Relaxed structures: SiGe

In SiGe, one Ge atom in 18 (next to 3 Ge and 1 Si) was replaced by As, Sb or Bi. All runs used one cell of 36 atoms, in which the atoms and the lattice relaxed.

SiGe (Cmc21), relaxed in r2SCAN (VASP):
{"group": "Cmc2_1", "cell": {"a": 3.907, "b": 10.943, "c": 12.885}, "sites": [["Ge", "4a", 0, 0.2415, 0.5589], ["Ge", "4a", 0, 0.2424, 0.9435], ["Ge", "4a", 0, 0.4331, 0.841], ["Si", "4a", 0, 0.0263, 0.5899], ["Si", "4a", 0, 0.0285, 0.9115], ["Si", "4a", 0, 0.4318, 0.6553]]}

SiGe (Cmc21), relaxed in PBEsol (GPAW):
{"group": "Cmc2_1", "cell": {"a": 3.913, "b": 10.961, "c": 12.908}, "sites": [["Ge", "4a", 0, 0.2418, 0.5587], ["Ge", "4a", 0, 0.2427, 0.9435], ["Ge", "4a", 0, 0.433, 0.841], ["Si", "4a", 0, 0.0263, 0.59], ["Si", "4a", 0, 0.0284, 0.9118], ["Si", "4a", 0, 0.432, 0.6551]]}

As substituting for Ge (next to 3 Ge and 1 Si) in SiGe (Cmc21), 1 in 18, relaxed in r2SCAN (VASP):
36
Lattice="5.9166 5.4528 -0.0033 -5.9166 5.4528 -0.0033 0 -0.0079 12.8277" pbc="T T T"
Ge 1.972 2.829 0.739
Ge 0.003 8.275 0.748
Ge -1.975 2.823 0.751
Si 1.972 5.176 1.144
Si -1.972 5.174 1.157
Si 0 10.627 1.154
Si -3.944 6.204 1.967
Si 0.004 6.188 1.97
Si 3.94 6.188 1.97
Ge -3.944 6.116 4.36
Ge 0.001 6.143 4.358
Ge 3.944 6.143 4.358
Si -1.965 5.131 5.268
Si 1.972 5.16 5.303
Si -0.007 10.584 5.265
Ge -1.987 2.786 5.668
As 1.972 2.799 5.727
Ge 0.015 8.239 5.665
Ge -0.054 2.631 7.186
Ge -1.918 8.084 7.183
Ge 1.972 8.091 7.168
Si 0.01 0.265 7.565
Si -1.983 5.718 7.561
Si 1.972 5.738 7.593
Si -3.944 4.717 8.406
Si -0.002 4.731 8.403
Si 3.947 4.731 8.403
Ge -3.944 4.733 10.794
Ge -0.004 4.73 10.792
Ge 3.948 4.73 10.792
Si 0.002 0.31 11.686
Si -1.974 5.763 11.683
Si 1.972 5.764 11.672
Ge -0.005 2.645 12.108
Ge -1.967 8.097 12.105
Ge 1.972 8.099 12.104

As substituting for Ge (next to 3 Ge and 1 Si) in SiGe (Cmc21), 1 in 18, relaxed in PBEsol (GPAW):
36
Lattice="5.9285 5.4601 -0.0048 -5.9285 5.4601 -0.0048 0 -0.0114 12.8419" pbc="T T T"
Ge -1.979 2.823 0.748
Ge 1.976 2.829 0.734
Ge 0.003 8.283 0.743
Si 1.976 5.182 1.144
Si -1.976 5.18 1.162
Si 0 10.64 1.157
Si -3.952 6.211 1.964
Si 0.005 6.192 1.965
Si 3.948 6.192 1.965
Ge -3.952 6.129 4.365
Ge 0.002 6.147 4.359
Ge 3.95 6.147 4.359
Si -1.97 5.14 5.275
Si 1.976 5.166 5.316
Si -0.007 10.6 5.27
Ge -1.994 2.785 5.67
As 1.976 2.798 5.738
Ge 0.018 8.245 5.665
Ge -0.058 2.637 7.19
Ge -1.918 8.097 7.185
Ge 1.976 8.105 7.172
Si 0.011 0.264 7.576
Si -1.987 5.724 7.571
Si 1.976 5.746 7.607
Si -3.952 4.726 8.413
Si -0.003 4.739 8.408
Si 3.955 4.739 8.408
Ge -3.952 4.735 10.807
Ge -0.004 4.731 10.804
Ge 3.957 4.731 10.804
Si 0.001 0.303 11.704
Si -1.978 5.764 11.699
Si 1.976 5.765 11.684
Ge -0.006 2.646 12.121
Ge -1.971 8.107 12.116
Ge 1.976 8.108 12.115

Sb substituting for Ge (next to 3 Ge and 1 Si) in SiGe (Cmc21), 1 in 18, relaxed in r2SCAN (VASP):
36
Lattice="5.9388 5.4888 0.0103 -5.9388 5.4888 0.0103 0 0.0245 12.8395" pbc="T T T"
Ge -1.977 2.836 0.74
Ge 1.98 2.839 0.755
Ge -0.003 8.325 0.75
Si -1.971 5.195 1.151
Si 1.98 5.205 1.175
Si -0.008 10.684 1.161
Si -3.959 6.202 1.944
Si -0.004 6.235 1.976
Si 3.963 6.235 1.976
Ge -3.959 6.011 4.322
Ge -0.029 6.26 4.368
Ge 3.988 6.26 4.368
Si -1.948 5.171 5.304
Si 1.98 5.361 5.294
Si -0.032 10.659 5.314
Ge -1.979 2.834 5.712
Sb 1.98 2.824 5.651
Ge 0 8.323 5.722
Ge 1.98 8.173 7.193
Ge -0.104 2.649 7.279
Ge -1.876 8.138 7.289
Si 0.005 0.277 7.591
Si -1.985 5.766 7.601
Si 1.98 5.808 7.616
Si -3.959 4.768 8.428
Si 0.004 4.782 8.433
Si 3.955 4.782 8.433
Ge -3.959 4.792 10.817
Ge 0.004 4.795 10.823
Ge 3.955 4.795 10.823
Si -0.001 0.344 11.685
Si -1.978 5.832 11.695
Si 1.98 5.833 11.71
Ge 0.003 2.688 12.121
Ge -1.983 8.177 12.132
Ge 1.98 8.179 12.131

Sb substituting for Ge (next to 3 Ge and 1 Si) in SiGe (Cmc21), 1 in 18, relaxed in PBEsol (GPAW):
36
Lattice="5.9492 5.4932 0.009 -5.9492 5.4932 0.009 0 0.0214 12.8517" pbc="T T T"
Ge -1.981 2.835 0.737
Ge 1.983 2.84 0.749
Ge -0.002 8.328 0.746
Si -1.976 5.199 1.154
Si 1.983 5.208 1.176
Si -0.007 10.692 1.163
Si -3.966 6.209 1.94
Si -0.004 6.235 1.969
Si 3.97 6.235 1.969
Ge -3.966 6.023 4.327
Ge -0.029 6.259 4.366
Ge 3.995 6.259 4.366
Si -1.951 5.179 5.313
Si 1.983 5.358 5.304
Si -0.032 10.672 5.322
Ge -1.986 2.831 5.712
Sb 1.983 2.823 5.667
Ge 0.003 8.324 5.721
Ge 1.983 8.181 7.195
Ge -0.106 2.654 7.281
Ge -1.877 8.147 7.29
Si 0.007 0.276 7.602
Si -1.99 5.769 7.611
Si 1.983 5.811 7.626
Si -3.966 4.771 8.434
Si 0.004 4.789 8.437
Si 3.963 4.789 8.437
Ge -3.966 4.792 10.83
Ge 0.004 4.795 10.833
Ge 3.962 4.795 10.833
Si -0.001 0.338 11.699
Si -1.982 5.832 11.708
Si 1.983 5.833 11.722
Ge 0.003 2.69 12.132
Ge -1.986 8.183 12.141
Ge 1.983 8.185 12.14

Bi substituting for Ge (next to 3 Ge and 1 Si) in SiGe (Cmc21), 1 in 18, relaxed in r2SCAN (VASP):
36
Lattice="5.9392 5.5043 0.0208 -5.9392 5.5043 0.0208 0 0.0494 12.8645" pbc="T T T"
Ge -1.975 2.841 0.738
Ge 1.98 2.841 0.769
Ge -0.005 8.345 0.759
Si -1.965 5.203 1.152
Si 1.98 5.216 1.2
Si -0.014 10.708 1.172
Si -3.959 6.192 1.942
Si -0.008 6.258 1.991
Si 3.967 6.258 1.991
Ge -3.959 5.928 4.302
Ge -0.039 6.323 4.385
Ge 3.999 6.323 4.385
Si -1.937 5.2 5.334
Si 1.98 5.458 5.31
Si -0.043 10.704 5.355
Bi 1.98 2.837 5.595
Ge -1.964 2.864 5.746
Ge -0.016 8.368 5.767
Ge 1.98 8.217 7.22
Ge -0.119 2.668 7.333
Ge -1.861 8.172 7.354
Si 0.004 0.294 7.614
Si -1.984 5.798 7.635
Si 1.98 5.845 7.639
Si -3.959 4.793 8.458
Si 0.005 4.809 8.465
Si 3.954 4.809 8.465
Ge -3.959 4.826 10.848
Ge 0.009 4.834 10.856
Ge 3.951 4.834 10.856
Si -0.003 0.368 11.704
Si -1.977 5.872 11.725
Si 1.98 5.872 11.758
Ge 0.007 2.718 12.149
Ge -1.987 8.223 12.169
Ge 1.98 8.225 12.169

Bi substituting for Ge (next to 3 Ge and 1 Si) in SiGe (Cmc21), 1 in 18, relaxed in PBEsol (GPAW):
36
Lattice="5.9508 5.5088 0.018 -5.9508 5.5088 0.018 0 0.0429 12.8733" pbc="T T T"
Ge -1.979 2.842 0.735
Ge 1.984 2.845 0.762
Ge -0.004 8.351 0.753
Si -1.97 5.21 1.152
Si 1.984 5.222 1.198
Si -0.014 10.719 1.17
Si -3.967 6.203 1.934
Si -0.007 6.259 1.981
Si 3.974 6.259 1.981
Ge -3.967 5.937 4.307
Ge -0.04 6.318 4.38
Ge 4.007 6.318 4.38
Si -1.939 5.203 5.342
Si 1.984 5.455 5.317
Si -0.044 10.712 5.36
Bi 1.984 2.831 5.61
Ge -1.969 2.856 5.743
Ge -0.014 8.365 5.761
Ge 1.984 8.222 7.215
Ge -0.121 2.668 7.335
Ge -1.863 8.177 7.353
Si 0.006 0.288 7.625
Si -1.989 5.797 7.643
Si 1.984 5.847 7.648
Si -3.967 4.792 8.46
Si 0.006 4.813 8.465
Si 3.961 4.813 8.465
Ge -3.967 4.825 10.857
Ge 0.009 4.832 10.863
Ge 3.959 4.832 10.863
Si -0.003 0.362 11.714
Si -1.981 5.871 11.732
Si 1.984 5.87 11.764
Ge 0.007 2.718 12.156
Ge -1.991 8.227 12.174
Ge 1.984 8.229 12.174
